Relaxed structures from a DFT study of Zn on Ge's site in GeSe (Pnma)

They can include metastable forms and reference structures, such as a clean host or a free molecule. Learned potentials proposed many of the starting structures, and made any amorphous part.

A periodic cell (Ge23Se24Zn), relaxed in r2SCAN+rVV10 with forces of up to 0.11 eV/Å left:
48
Lattice="0 -3.7969 -9.0978 0 -11.3908 0 -10.9665 0 -4.5489" pbc="T T T"
Zn -8.961 -14.212 -12.644
Se -9.279 -8.512 -11.501
Se -9.342 -12.216 -11.432
Se -9.385 -4.811 -11.434
Ge -6.853 -12.228 -10.797
Ge -6.81 -8.498 -10.827
Ge -6.854 -4.757 -10.807
Ge -1.378 -12.36 -9.599
Ge -1.358 -8.548 -9.601
Ge -1.384 -4.753 -9.6
Se -7.215 -2.811 -9.181
Se -7.188 -10.358 -9.103
Se -3.83 -8.584 -9.053
Se -7.142 -6.621 -9.128
Se -3.855 -4.8 -9.057
Se -3.85 -12.374 -9.047
Ge -9.671 -10.414 -8.559
Ge -9.638 -6.661 -8.57
Ge -9.678 -2.823 -8.557
Ge -4.174 -10.483 -7.366
Ge -4.193 -6.708 -7.37
Ge -4.181 -2.899 -7.365
Se -9.3 -12.303 -6.88
Se -9.301 -4.743 -6.913
Se -1.698 -10.46 -6.756
Se -9.346 -8.541 -6.838
Se -1.704 -6.656 -6.766
Se -1.695 -2.866 -6.784
Ge -6.798 -12.353 -6.405
Ge -6.825 -8.438 -6.388
Ge -6.814 -4.693 -6.303
Ge -1.348 -12.368 -5.092
Ge -1.34 -8.55 -5.087
Ge -1.348 -4.748 -5.101
Se -6.974 -10.402 -4.8
Se -7.135 -6.608 -4.634
Se -7.152 -2.791 -4.645
Se -3.808 -12.394 -4.511
Se -3.793 -8.575 -4.486
Se -3.815 -4.793 -4.498
Ge -9.602 -6.608 -4.084
Ge -9.628 -2.838 -4.088
Ge -4.185 -10.497 -2.838
Ge -4.15 -6.692 -2.813
Ge -4.16 -2.902 -2.831
Se -1.712 -10.464 -2.199
Se -1.683 -6.663 -2.177
Se -1.69 -2.857 -2.183

A periodic cell (Ge23Se24Zn, charge -2), relaxed in r2SCAN+rVV10:
48
Lattice="0 -3.7969 -9.0978 0 -11.3908 0 -10.9665 0 -4.5489" pbc="T T T"
Zn -10.062 -14.192 -12.971
Ge -9.752 -10.387 -13.023
Ge -9.74 -6.61 -13.024
Se -9.38 -12.255 -11.378
Se -9.261 -8.495 -11.361
Se -9.36 -4.742 -11.377
Ge -6.897 -12.284 -10.911
Ge -6.869 -4.664 -10.92
Ge -6.734 -8.481 -10.822
Se -7.065 -10.402 -9.154
Se -7.035 -6.56 -9.158
Se -7.135 -2.788 -9.201
Se -3.419 -12.445 -9.062
Se -3.731 -8.594 -9.074
Se -3.371 -4.745 -9.007
Ge -9.537 -6.584 -8.756
Ge -9.569 -10.395 -8.736
Ge -9.617 -2.815 -8.675
Ge -4 -10.569 -7.449
Ge -3.992 -6.631 -7.413
Ge -4.012 -2.905 -7.405
Se -9.332 -12.3 -6.999
Se -9.297 -8.488 -7.03
Se -9.324 -4.707 -6.997
Se -1.617 -10.47 -6.664
Se -1.63 -6.689 -6.615
Se -1.654 -2.916 -6.514
Ge -6.876 -4.678 -6.283
Ge -6.889 -12.211 -6.217
Ge -6.881 -8.525 -6.233
Ge -1.437 -8.568 -4.954
Ge -1.392 -12.385 -4.943
Ge -1.481 -4.805 -4.684
Se -7.531 -10.38 -4.632
Se -7.285 -6.588 -4.622
Se -4.01 -4.852 -4.572
Se -7.27 -2.786 -4.611
Se -3.887 -12.356 -4.466
Se -3.924 -8.657 -4.453
Ge -4.203 -6.722 -2.8
Ge -4.185 -2.944 -2.85
Ge -4.08 -10.534 -2.68
Se -1.722 -6.678 -2.359
Se -1.733 -2.937 -2.403
Se -1.501 -10.464 -2.343
Ge -1.322 -4.772 -0.744
Ge -0.838 -8.789 -0.611
Ge -0.701 -0.684 -0.592

A periodic cell (Ge23Se24Zn, charge -1, net moment 1 μB), relaxed in r2SCAN+rVV10 with forces of up to 0.15 eV/Å left:
48
Lattice="0 -3.7969 -9.0978 0 -11.3908 0 -10.9665 0 -4.5489" pbc="T T T"
Ge -9.663 -10.414 -13.093
Ge -9.667 -6.594 -13.079
Zn -9.992 -14.204 -12.981
Se -9.392 -12.265 -11.419
Se -9.3 -8.507 -11.439
Se -9.366 -4.749 -11.409
Ge -6.903 -12.281 -10.937
Ge -6.793 -8.479 -10.866
Ge -6.873 -4.678 -10.934
Se -7.1 -10.396 -9.191
Se -7.06 -6.583 -9.188
Se -7.133 -2.788 -9.235
Se -3.618 -12.433 -9.028
Se -3.726 -8.597 -9.043
Se -3.494 -4.759 -9.028
Ge -9.576 -10.398 -8.673
Ge -9.55 -6.596 -8.683
Ge -9.595 -2.83 -8.661
Ge -4.101 -10.528 -7.397
Ge -4.069 -6.662 -7.405
Ge -4.088 -2.934 -7.385
Se -9.295 -12.32 -6.995
Se -9.284 -8.492 -6.974
Se -9.274 -4.71 -6.965
Se -1.666 -10.478 -6.701
Se -1.648 -6.679 -6.685
Se -1.668 -2.89 -6.599
Ge -6.846 -8.527 -6.267
Ge -6.826 -4.679 -6.29
Ge -6.853 -12.21 -6.248
Ge -1.374 -12.353 -4.983
Ge -1.379 -8.58 -5.011
Ge -1.384 -4.805 -4.902
Se -7.484 -10.382 -4.66
Se -7.205 -6.592 -4.631
Se -7.208 -2.779 -4.626
Se -3.855 -12.407 -4.459
Se -3.867 -8.612 -4.461
Se -3.873 -4.827 -4.448
Ge -4.161 -10.526 -2.767
Ge -4.118 -6.735 -2.747
Ge -4.084 -2.923 -2.743
Se -1.612 -10.446 -2.295
Se -1.591 -2.883 -2.257
Se -1.609 -6.7 -2.229
Ge -1.116 -8.677 -0.566
Ge -1.258 -4.766 -0.595
Ge -0.94 -0.774 -0.57

A periodic cell (Ge23Se24Zn, charge -2), relaxed in r2SCAN+rVV10 with forces of up to 0.12 eV/Å left:
48
Lattice="0 -3.7969 -9.0978 0 -11.3908 0 -10.9665 0 -4.5489" pbc="T T T"
Ge -9.773 -10.376 -12.994
Ge -9.752 -6.596 -13.006
Zn -10.161 -14.182 -12.896
Se -9.403 -12.243 -11.347
Se -9.28 -8.479 -11.337
Se -9.371 -4.735 -11.345
Ge -6.911 -12.27 -10.904
Ge -6.876 -4.644 -10.921
Ge -6.755 -8.467 -10.809
Se -7.123 -2.774 -9.19
Se -7.064 -10.389 -9.141
Se -7.031 -6.545 -9.145
Se -3.434 -12.436 -9.035
Se -3.731 -8.587 -9.047
Se -3.371 -4.732 -8.981
Ge -9.564 -10.38 -8.714
Ge -9.529 -6.567 -8.736
Ge -9.599 -2.797 -8.66
Ge -4.006 -10.557 -7.421
Ge -3.995 -6.626 -7.385
Ge -4.008 -2.896 -7.372
Se -9.329 -12.284 -6.986
Se -9.301 -8.474 -7.008
Se -9.323 -4.689 -6.977
Se -1.62 -10.463 -6.642
Se -1.635 -6.682 -6.586
Se -1.65 -2.911 -6.483
Ge -6.884 -4.666 -6.25
Ge -6.895 -12.187 -6.178
Ge -6.893 -8.516 -6.201
Ge -1.387 -12.375 -4.914
Ge -1.442 -8.56 -4.928
Se -7.574 -10.366 -4.599
Se -7.301 -6.572 -4.591
Se -4.018 -4.844 -4.558
Ge -1.484 -4.799 -4.64
Se -7.278 -2.772 -4.58
Se -3.885 -12.353 -4.45
Se -3.933 -8.65 -4.44
Ge -4.226 -6.714 -2.793
Ge -4.196 -2.938 -2.831
Ge -4.09 -10.53 -2.669
Se -1.742 -2.932 -2.384
Se -1.515 -10.452 -2.321
Se -1.74 -6.671 -2.339
Ge -1.327 -4.766 -0.724
Ge -0.875 -8.771 -0.584
Ge -0.731 -0.678 -0.57

A periodic cell (Ge47Se48Zn), relaxed in r2SCAN+rVV10:
96
Lattice="-10.9665 0 9.0978 10.9665 0 9.0978 0 11.3908 9.0978" pbc="T T T"
Se -1.624 0.945 2.312
Ge -1.359 2.842 4.011
Se 3.841 0.961 4.494
Ge 1.345 0.962 5.076
Ge 1.343 4.777 5.102
Ge -4.121 0.945 6.29
Se 1.617 2.858 6.781
Se 1.626 6.668 6.806
Se -1.624 0.944 6.866
Se -1.619 4.747 6.869
Ge 4.117 2.858 7.351
Ge -1.335 2.844 8.565
Ge -1.353 6.642 8.574
Se -6.944 0.962 8.917
Se 3.857 0.959 9.051
Se -3.829 2.849 9.139
Se 7.104 2.845 9.148
Se 3.857 4.751 9.057
Se -3.856 6.638 9.142
Ge 1.354 0.96 9.627
Ge 1.354 4.745 9.629
Ge 1.369 8.536 9.597
Zn -8.992 0.961 10.108
Ge -4.119 0.946 10.834
Ge -4.117 4.737 10.843
Ge 6.833 4.746 10.847
Ge -4.135 8.532 10.844
Ge 6.844 0.946 10.857
Se -9.399 2.947 11.35
Se 1.624 2.852 11.334
Se 1.621 6.649 11.316
Se -1.618 0.943 11.422
Se -1.622 4.741 11.423
Se -1.638 8.532 11.417
Se 1.566 10.37 11.352
Ge -6.873 2.913 11.928
Ge 4.122 2.861 11.908
Ge 4.114 6.648 11.909
Ge -6.852 6.667 11.91
Ge 4.095 10.405 11.927
Ge -1.363 2.839 13.123
Ge -1.354 6.641 13.121
Ge -1.359 10.438 13.109
Se 3.858 0.959 13.611
Se -7.116 4.782 13.637
Se 3.835 4.755 13.606
Se 3.85 8.532 13.634
Se -7.13 8.556 13.609
Se -3.868 2.845 13.689
Se 7.108 2.846 13.689
Se -3.855 6.637 13.696
Se 7.111 6.645 13.694
Se -3.858 10.438 13.689
Ge 1.361 0.96 14.195
Ge 1.329 4.74 14.207
Ge 1.343 8.538 14.2
Ge -4.14 0.944 15.389
Ge -4.12 4.737 15.398
Ge 6.847 4.742 15.393
Ge -4.12 8.537 15.392
Ge 6.844 8.54 15.393
Se 1.639 2.84 15.91
Se 1.625 6.646 15.9
Se 1.62 10.457 15.878
Se -1.644 0.942 15.969
Se -1.62 4.734 15.976
Se -1.619 8.536 15.968
Se 9.344 8.546 15.974
Ge 4.151 2.912 16.382
Ge -6.814 10.404 16.387
Ge 4.122 10.457 16.445
Ge -6.834 6.652 16.46
Ge 4.132 6.663 16.454
Ge -1.368 2.841 17.68
Ge -1.354 6.641 17.672
Ge -1.336 10.437 17.666
Ge 9.594 10.436 17.683
Se 3.877 4.755 18.147
Se -3.858 6.643 18.239
Se -7.091 8.557 18.151
Se 3.86 8.559 18.15
Se -3.832 10.437 18.235
Se 7.101 10.438 18.247
Ge 1.371 4.779 18.689
Ge 1.358 8.568 18.725
Ge -4.12 8.544 19.936
Se 1.622 6.665 20.41
Se 1.627 10.459 20.431
Se -1.636 4.747 20.515
Se -1.624 8.541 20.518
Ge 4.125 10.451 21.007
Ge -1.356 6.641 22.216
Ge -1.364 10.438 22.223
Se -3.87 10.439 22.785
Ge 1.331 8.573 23.31
Se 1.64 10.475 25.012

A periodic cell (Ge47Se48Zn, charge -1, net moment 1 μB), relaxed in r2SCAN+rVV10:
96
Lattice="-10.9665 0 9.0978 10.9665 0 9.0978 0 11.3908 9.0978" pbc="T T T"
Se -1.651 0.945 2.389
Ge -1.367 2.85 4.067
Se 3.84 0.938 4.48
Ge 1.359 0.937 5.07
Ge 1.36 4.748 5.072
Ge -4.142 0.941 6.321
Se 1.63 2.841 6.77
Se 1.625 6.647 6.793
Se -1.638 0.94 6.891
Se -1.63 4.749 6.88
Ge 4.13 2.843 7.341
Ge -1.375 2.849 8.583
Ge -1.34 6.669 8.56
Se 3.872 0.94 9.046
Se -7.266 0.928 9.054
Se -3.881 2.847 9.137
Se 7.193 2.814 9.144
Se 3.872 4.731 9.053
Se -3.849 6.667 9.131
Ge 1.37 0.942 9.612
Ge 1.37 4.728 9.622
Ge 1.343 8.528 9.68
Zn -9.762 0.916 9.809
Ge -4.166 0.943 10.835
Ge 6.826 0.941 10.832
Ge 6.85 4.7 10.832
Ge -4.139 4.765 10.831
Ge -4.117 8.585 10.817
Se 1.632 2.832 11.321
Se 1.628 6.603 11.339
Se -1.654 0.941 11.395
Se -9.427 2.882 11.374
Se -1.636 4.753 11.405
Se -1.636 8.544 11.436
Se 1.545 10.37 11.395
Ge -6.938 2.84 11.86
Ge 4.133 2.833 11.918
Ge -6.845 6.641 11.913
Ge 4.131 6.625 11.924
Ge 4.035 10.418 11.873
Ge -1.364 2.846 13.091
Ge -1.36 6.639 13.129
Ge -1.366 10.427 13.159
Se 3.854 0.934 13.616
Se -7.112 4.741 13.606
Se 3.851 4.725 13.615
Se -7.119 8.539 13.608
Se 3.862 8.52 13.621
Se -3.857 2.844 13.683
Se 7.093 2.845 13.724
Se -3.861 6.635 13.697
Se 7.106 6.645 13.708
Se -3.874 10.43 13.719
Ge 1.351 0.941 14.183
Ge 1.341 4.725 14.195
Ge 1.366 8.516 14.176
Ge -4.122 0.944 15.387
Ge -4.09 4.73 15.404
Ge 6.831 4.75 15.415
Ge -4.137 8.524 15.409
Ge 6.89 8.556 15.415
Se -1.603 0.955 15.916
Se 1.623 2.834 15.885
Se 1.628 6.621 15.9
Se 9.39 8.555 15.95
Se 1.634 10.427 15.871
Se -1.589 4.726 15.957
Se -1.632 8.528 15.981
Ge 4.135 10.426 16.441
Ge 4.121 2.79 16.508
Ge 4.122 6.608 16.463
Ge -6.85 6.656 16.464
Ge -6.843 10.465 16.505
Ge -1.214 2.766 17.663
Ge -1.343 6.615 17.663
Ge -1.377 10.426 17.685
Ge 9.813 10.545 17.654
Se 3.848 4.721 18.184
Se -3.85 6.614 18.239
Se -7.122 8.541 18.183
Se 3.874 8.534 18.15
Se -3.882 10.427 18.237
Se 7.224 10.476 18.243
Ge 1.372 8.54 18.719
Ge 1.344 4.728 18.761
Ge -4.139 8.514 19.937
Se 1.623 6.656 20.426
Se 1.629 10.442 20.415
Se -1.635 4.73 20.537
Se -1.638 8.529 20.512
Ge 4.13 10.431 21.009
Ge -1.362 6.641 22.233
Ge -1.367 10.436 22.2
Se -3.861 10.438 22.781
Ge 1.334 8.539 23.284
Se 1.623 10.43 24.974

A periodic cell (Ge47Se48Zn, charge -2), relaxed in r2SCAN+rVV10:
96
Lattice="-10.9665 0 9.0978 10.9665 0 9.0978 0 11.3908 9.0978" pbc="T T T"
Se -1.68 0.885 2.237
Ge -1.339 2.775 3.919
Se 3.867 0.932 4.475
Ge 1.376 0.906 5.05
Ge 1.369 4.716 5.051
Ge -4.133 0.907 6.259
Se 1.636 2.82 6.756
Se -1.629 4.676 6.797
Se 1.631 6.625 6.776
Se -1.628 0.92 6.854
Ge 4.142 2.839 7.328
Ge -1.333 6.685 8.379
Ge -1.36 2.834 8.535
Se 3.858 0.95 9.047
Se 7.141 2.794 9.024
Se 3.875 4.739 9.031
Se -3.844 6.643 9.042
Se -7.136 0.941 9.062
Se -3.857 2.842 9.112
Ge 1.353 0.936 9.615
Ge 1.366 4.723 9.617
Zn -9.675 1.006 9.653
Ge 1.337 8.542 9.695
Ge 6.766 0.846 10.668
Ge -4.157 8.597 10.684
Ge -4.133 0.957 10.837
Ge 6.878 4.656 10.786
Ge -4.105 4.781 10.783
Se 1.65 2.826 11.315
Se -9.397 2.857 11.328
Se 1.628 6.582 11.345
Se -1.637 8.534 11.335
Se -1.619 0.954 11.405
Se -1.612 4.761 11.37
Se 1.591 10.373 11.401
Ge -6.907 2.83 11.859
Ge 4.178 2.83 11.896
Ge -6.81 6.641 11.916
Ge 4.142 6.626 11.901
Ge 4.055 10.404 11.866
Ge -1.353 10.41 13.031
Ge -1.334 2.872 13.09
Ge -1.352 6.678 13.06
Se 3.878 0.933 13.603
Se 7.108 2.774 13.637
Se -7.089 4.73 13.601
Se 3.887 4.721 13.6
Se 7.062 6.553 13.571
Se -7.127 8.542 13.615
Se 3.891 8.505 13.613
Se -3.821 2.825 13.713
Se -3.862 6.642 13.651
Se -3.866 10.406 13.66
Ge 1.37 1.001 14.147
Ge 1.376 4.735 14.185
Ge 1.387 8.528 14.151
Ge 6.825 4.684 15.309
Ge 6.939 8.469 15.336
Ge -4.076 4.746 15.38
Ge -4.126 8.518 15.362
Ge -3.985 0.886 15.46
Se 9.393 8.432 15.708
Se -1.446 1.047 15.879
Se 1.678 2.846 15.882
Se -1.584 4.803 15.927
Se 1.65 6.627 15.883
Se 1.678 10.418 15.859
Se -1.619 8.551 15.955
Ge -6.83 6.666 16.448
Ge 4.192 2.807 16.49
Ge 4.153 6.613 16.451
Ge 4.223 10.424 16.482
Ge -6.752 10.471 16.544
Ge -1.257 2.847 17.635
Ge 10.643 10.877 17.559
Ge -1.348 6.657 17.654
Ge -1.347 10.434 17.66
Se 7.176 10.417 18.116
Se 3.879 4.724 18.172
Se -3.849 6.626 18.234
Se -7.095 8.543 18.18
Se 3.874 8.516 18.157
Se -3.85 10.421 18.251
Ge 1.37 8.529 18.718
Ge 1.36 4.734 18.75
Ge -4.106 8.507 19.957
Se 1.644 6.649 20.429
Se 1.649 10.434 20.413
Se -1.618 4.694 20.461
Se -1.607 8.525 20.541
Ge 4.162 10.423 21
Ge -1.371 10.435 22.23
Ge -1.385 6.636 22.286
Se -3.852 10.436 22.771
Ge 1.305 8.499 23.268
Se 1.644 10.444 24.938

A periodic cell (Ge23Se24Zn, charge -1, net moment 1 μB), relaxed in r2SCAN+rVV10:
48
Lattice="0 -3.7969 -9.0978 0 -11.3908 0 -10.9665 0 -4.5489" pbc="T T T"
Ge -9.657 -10.395 -13.082
Ge -9.659 -6.61 -13.08
Zn -9.938 -14.217 -12.948
Se -9.381 -12.248 -11.419
Se -9.248 -8.492 -11.424
Se -9.344 -4.758 -11.411
Ge -6.854 -4.65 -10.962
Ge -6.895 -12.275 -10.933
Ge -6.741 -8.481 -10.853
Se -7.087 -10.393 -9.189
Se -7.02 -6.555 -9.206
Se -7.112 -2.786 -9.242
Se -3.674 -8.544 -9.05
Se -3.528 -12.386 -9.046
Se -3.44 -4.717 -9.032
Ge -9.574 -10.383 -8.687
Ge -9.504 -6.58 -8.727
Ge -9.585 -2.824 -8.68
Ge -4.043 -10.496 -7.416
Ge -4.02 -6.606 -7.408
Ge -4.029 -2.879 -7.398
Se -9.284 -12.31 -7.016
Se -9.272 -8.469 -7.003
Se -9.252 -4.71 -6.993
Se -1.633 -10.408 -6.676
Se -1.62 -6.65 -6.648
Se -1.631 -2.85 -6.592
Ge -6.847 -12.206 -6.268
Ge -6.837 -8.515 -6.277
Ge -6.807 -4.664 -6.295
Ge -1.352 -12.31 -4.978
Ge -1.407 -8.531 -4.946
Ge -1.376 -4.77 -4.883
Se -7.486 -10.377 -4.679
Se -7.203 -6.583 -4.641
Se -7.205 -2.768 -4.63
Se -3.832 -12.345 -4.453
Se -3.887 -8.573 -4.438
Se -3.86 -4.765 -4.437
Ge -4.104 -10.487 -2.724
Ge -4.126 -6.678 -2.73
Ge -4.063 -2.852 -2.743
Se -1.554 -10.403 -2.321
Se -1.606 -6.629 -2.262
Se -1.555 -2.835 -2.269
Ge -1.021 -8.616 -0.598
Ge -1.212 -4.723 -0.601
Ge -0.901 -0.752 -0.604

A periodic cell (Ge23Se24Zn), relaxed in HSE06:
48
Lattice="0 -3.7969 -9.0978 0 -11.3908 0 -10.9665 0 -4.5489" pbc="T T T"
Zn -8.997 -14.202 -12.639
Se -9.277 -8.506 -11.495
Se -9.342 -12.184 -11.411
Se -9.382 -4.824 -11.413
Ge -6.863 -12.222 -10.79
Ge -6.822 -8.492 -10.813
Ge -6.865 -4.756 -10.802
Ge -1.384 -12.365 -9.613
Ge -1.362 -8.558 -9.607
Ge -1.393 -4.766 -9.614
Se -7.223 -2.808 -9.184
Se -7.189 -10.358 -9.096
Se -3.829 -8.59 -9.053
Se -7.144 -6.614 -9.12
Se -3.851 -4.8 -9.061
Se -3.844 -12.377 -9.047
Ge -9.668 -10.407 -8.552
Ge -9.636 -6.643 -8.561
Ge -9.676 -2.819 -8.553
Ge -4.165 -10.491 -7.368
Ge -4.174 -6.705 -7.379
Ge -4.168 -2.905 -7.376
Se -9.287 -12.304 -6.889
Se -9.3 -4.728 -6.904
Se -1.698 -10.467 -6.761
Se -9.341 -8.528 -6.848
Se -1.7 -6.665 -6.77
Se -1.702 -2.874 -6.776
Ge -6.801 -12.35 -6.398
Ge -6.83 -8.433 -6.378
Ge -6.822 -4.689 -6.301
Ge -1.35 -12.373 -5.097
Ge -1.342 -8.56 -5.095
Ge -1.347 -4.761 -5.104
Se -6.981 -10.402 -4.798
Se -7.139 -6.598 -4.631
Se -7.159 -2.791 -4.64
Se -3.809 -12.397 -4.517
Se -3.792 -8.58 -4.494
Se -3.806 -4.797 -4.497
Ge -9.603 -6.596 -4.082
Ge -9.628 -2.837 -4.082
Ge -4.171 -10.502 -2.845
Ge -4.141 -6.699 -2.82
Ge -4.146 -2.904 -2.834
Se -1.707 -10.469 -2.209
Se -1.682 -6.67 -2.185
Se -1.684 -2.869 -2.191

A periodic cell (Ge23Se24Zn, charge -1, net moment 1 μB), relaxed in HSE06:
48
Lattice="0 -3.7969 -9.0978 0 -11.3908 0 -10.9665 0 -4.5489" pbc="T T T"
Ge -9.656 -10.409 -13.074
Ge -9.662 -6.616 -13.067
Zn -9.955 -14.223 -12.941
Se -9.415 -12.25 -11.391
Se -9.272 -8.507 -11.418
Se -9.371 -4.778 -11.389
Ge -6.938 -12.282 -10.929
Ge -6.895 -4.681 -10.932
Ge -6.783 -8.484 -10.848
Se -7.116 -10.399 -9.183
Se -7.064 -6.58 -9.184
Se -7.159 -2.797 -9.24
Se -3.714 -8.59 -9.062
Se -3.609 -12.428 -9.041
Se -3.502 -4.761 -9.034
Ge -9.588 -10.393 -8.668
Ge -9.546 -6.594 -8.688
Ge -9.615 -2.833 -8.651
Ge -4.073 -10.527 -7.412
Ge -4.041 -6.66 -7.412
Ge -4.072 -2.929 -7.396
Se -9.308 -12.319 -6.997
Se -9.294 -8.48 -6.98
Se -9.277 -4.718 -6.963
Se -1.651 -10.471 -6.704
Se -1.631 -6.69 -6.677
Se -1.664 -2.902 -6.603
Ge -6.868 -8.527 -6.26
Ge -6.837 -4.678 -6.275
Ge -6.873 -12.218 -6.246
Ge -1.361 -12.358 -4.992
Ge -1.384 -8.582 -4.999
Ge -1.378 -4.813 -4.91
Se -7.483 -10.387 -4.66
Se -7.207 -6.594 -4.617
Se -7.218 -2.781 -4.614
Se -3.834 -12.395 -4.461
Se -3.862 -8.61 -4.466
Se -3.857 -4.821 -4.454
Ge -4.132 -10.519 -2.767
Ge -4.125 -6.73 -2.762
Ge -4.064 -2.915 -2.757
Se -1.604 -10.441 -2.307
Se -1.626 -6.685 -2.252
Se -1.575 -2.868 -2.272
Ge -1.129 -8.652 -0.585
Ge -1.26 -4.758 -0.611
Ge -0.99 -0.793 -0.596

A periodic cell (Ge23Se24Zn, charge -2), relaxed in HSE06:
48
Lattice="0 -3.7969 -9.0978 0 -11.3908 0 -10.9665 0 -4.5489" pbc="T T T"
Zn -10.044 -14.194 -12.953
Ge -9.723 -10.38 -13.011
Ge -9.715 -6.622 -13.004
Se -9.39 -12.245 -11.366
Se -9.357 -4.757 -11.363
Se -9.249 -8.499 -11.35
Ge -6.922 -12.28 -10.9
Ge -6.888 -4.666 -10.909
Ge -6.747 -8.484 -10.81
Se -7.052 -6.565 -9.16
Se -7.163 -2.789 -9.203
Se -3.419 -12.469 -9.067
Se -7.085 -10.403 -9.149
Se -3.728 -8.603 -9.09
Se -3.371 -4.735 -9.01
Ge -9.584 -10.389 -8.723
Ge -9.549 -6.582 -8.741
Ge -9.635 -2.812 -8.673
Ge -3.985 -10.586 -7.471
Ge -3.98 -6.629 -7.433
Ge -4 -2.911 -7.403
Se -9.335 -12.292 -7.001
Se -9.302 -8.483 -7.021
Se -9.315 -4.702 -6.995
Se -1.615 -10.483 -6.667
Se -1.626 -6.695 -6.616
Se -1.648 -2.927 -6.51
Ge -6.879 -4.67 -6.268
Ge -6.901 -12.195 -6.211
Ge -6.89 -8.527 -6.226
Ge -1.427 -8.575 -4.962
Ge -1.384 -12.389 -4.945
Ge -1.494 -4.809 -4.693
Se -7.524 -10.373 -4.623
Se -7.269 -6.587 -4.609
Se -4.014 -4.853 -4.581
Se -7.258 -2.77 -4.6
Se -3.871 -12.347 -4.472
Se -3.911 -8.66 -4.458
Ge -4.168 -2.946 -2.869
Ge -4.187 -6.724 -2.818
Ge -4.063 -10.53 -2.693
Se -1.491 -10.457 -2.353
Se -1.725 -6.673 -2.372
Se -1.726 -2.935 -2.414
Ge -1.321 -4.775 -0.762
Ge -0.871 -8.781 -0.621
Ge -0.736 -0.67 -0.601

A periodic cell (Ge23Se24Zn), relaxed in DD-RSH-CAM:
48
Lattice="0 -3.7969 -9.0978 0 -11.3908 0 -10.9665 0 -4.5489" pbc="T T T"
Zn -9.04 -14.201 -12.675
Se -9.278 -8.506 -11.495
Se -9.344 -12.175 -11.401
Se -9.385 -4.834 -11.405
Ge -6.856 -12.219 -10.788
Ge -6.812 -8.491 -10.812
Ge -6.856 -4.754 -10.803
Ge -1.373 -12.365 -9.612
Ge -1.35 -8.557 -9.606
Ge -1.382 -4.765 -9.613
Se -7.228 -2.808 -9.182
Se -3.843 -12.376 -9.051
Se -7.189 -10.355 -9.088
Se -3.828 -8.591 -9.057
Se -7.142 -6.612 -9.117
Se -3.85 -4.803 -9.065
Ge -9.68 -10.406 -8.552
Ge -9.646 -6.646 -8.558
Ge -9.688 -2.816 -8.547
Ge -4.174 -10.491 -7.367
Ge -4.186 -6.708 -7.379
Ge -4.176 -2.906 -7.376
Se -9.285 -12.298 -6.881
Se -9.301 -4.73 -6.899
Se -1.697 -10.467 -6.763
Se -9.342 -8.533 -6.838
Se -1.701 -6.665 -6.774
Se -1.7 -2.874 -6.78
Ge -6.787 -12.349 -6.4
Ge -6.817 -8.431 -6.378
Ge -6.811 -4.688 -6.302
Ge -1.337 -12.373 -5.097
Ge -1.331 -8.559 -5.096
Ge -1.334 -4.761 -5.105
Se -6.966 -10.401 -4.797
Se -7.138 -6.597 -4.627
Se -7.16 -2.79 -4.638
Se -3.805 -12.4 -4.52
Se -3.788 -8.58 -4.494
Se -3.805 -4.798 -4.501
Ge -9.612 -6.597 -4.081
Ge -9.639 -2.837 -4.082
Ge -4.182 -10.504 -2.845
Ge -4.152 -6.7 -2.819
Ge -4.156 -2.907 -2.834
Se -1.706 -10.469 -2.213
Se -1.682 -6.671 -2.186
Se -1.682 -2.867 -2.193

A periodic cell (Ge23Se24Zn, charge -1, net moment 1 μB), relaxed in DD-RSH-CAM:
48
Lattice="0 -3.7969 -9.0978 0 -11.3908 0 -10.9665 0 -4.5489" pbc="T T T"
Ge -9.666 -10.409 -13.068
Ge -9.674 -6.615 -13.063
Zn -9.967 -14.217 -12.947
Se -9.405 -12.241 -11.375
Se -9.272 -8.505 -11.414
Se -9.364 -4.783 -11.377
Ge -6.92 -12.276 -10.921
Ge -6.879 -4.684 -10.927
Ge -6.769 -8.483 -10.846
Se -7.11 -10.394 -9.173
Se -7.056 -6.583 -9.175
Se -7.155 -2.797 -9.234
Se -3.712 -8.59 -9.065
Se -3.615 -12.429 -9.048
Se -3.51 -4.765 -9.041
Ge -9.595 -10.393 -8.668
Ge -9.552 -6.596 -8.688
Ge -9.623 -2.832 -8.649
Ge -4.084 -10.529 -7.413
Ge -4.052 -6.663 -7.411
Ge -4.083 -2.931 -7.4
Se -9.305 -12.317 -6.99
Se -9.291 -8.482 -6.972
Se -9.276 -4.719 -6.96
Se -1.653 -10.471 -6.708
Se -1.631 -6.689 -6.682
Se -1.663 -2.902 -6.609
Ge -6.852 -8.522 -6.257
Ge -6.824 -4.678 -6.276
Ge -6.857 -12.218 -6.245
Ge -1.354 -12.358 -4.993
Ge -1.378 -8.583 -4.997
Ge -1.37 -4.813 -4.909
Se -7.461 -10.386 -4.652
Se -7.208 -6.591 -4.613
Se -7.219 -2.781 -4.612
Se -3.839 -12.399 -4.47
Se -3.869 -8.607 -4.471
Se -3.86 -4.822 -4.462
Ge -4.149 -10.521 -2.771
Ge -4.141 -6.729 -2.764
Ge -4.08 -2.918 -2.763
Se -1.612 -10.443 -2.316
Se -1.629 -6.684 -2.258
Se -1.578 -2.868 -2.281
Ge -1.13 -8.648 -0.592
Ge -1.247 -4.758 -0.612
Ge -0.995 -0.805 -0.607
